Relaxed structures: V6CrGa

In V6CrGa, one Ga atom in 4 was replaced by Si or In. All runs used one cell of 32 atoms, in which the atoms and the lattice relaxed.

Si substituting for Ga in V6CrGa (Pm-3), 1 in 4, relaxed in r2SCAN (VASP):
{"group": "Im-3", "cell": {"a": 9.41}, "sites": [["Cr", "8c", 0.25, 0.25, 0.25], ["Ga", "6b", 0, 0, 0.5], ["Si", "2a", 0, 0, 0], ["V", "24g", 0, 0.2465, 0.1283], ["V", "24g", 0, 0.2498, 0.3712]]}

Si substituting for Ga in V6CrGa (Pm-3), 1 in 4, relaxed in PBEsol (Quantum ESPRESSO):
{"group": "Im-3", "cell": {"a": 9.34}, "sites": [["Cr", "8c", 0.25, 0.25, 0.25], ["Ga", "6b", 0, 0, 0.5], ["Si", "2a", 0, 0, 0], ["V", "24g", 0, 0.2467, 0.1287], ["V", "24g", 0, 0.2499, 0.3706]]}

In substituting for Ga in V6CrGa (Pm-3), 1 in 4, relaxed in r2SCAN (VASP):
{"group": "Im-3", "cell": {"a": 9.476}, "sites": [["Cr", "8c", 0.25, 0.25, 0.25], ["Ga", "6b", 0, 0, 0.5], ["In", "2a", 0, 0, 0], ["V", "24g", 0, 0.25, 0.3718], ["V", "24g", 0, 0.2556, 0.1315]]}

In substituting for Ga in V6CrGa (Pm-3), 1 in 4, relaxed in PBEsol (Quantum ESPRESSO):
{"group": "Im-3", "cell": {"a": 9.403}, "sites": [["Cr", "8c", 0.25, 0.25, 0.25], ["Ga", "6b", 0, 0, 0.5], ["In", "2a", 0, 0, 0], ["V", "24g", 0, 0.25, 0.3712], ["V", "24g", 0, 0.2553, 0.132]]}
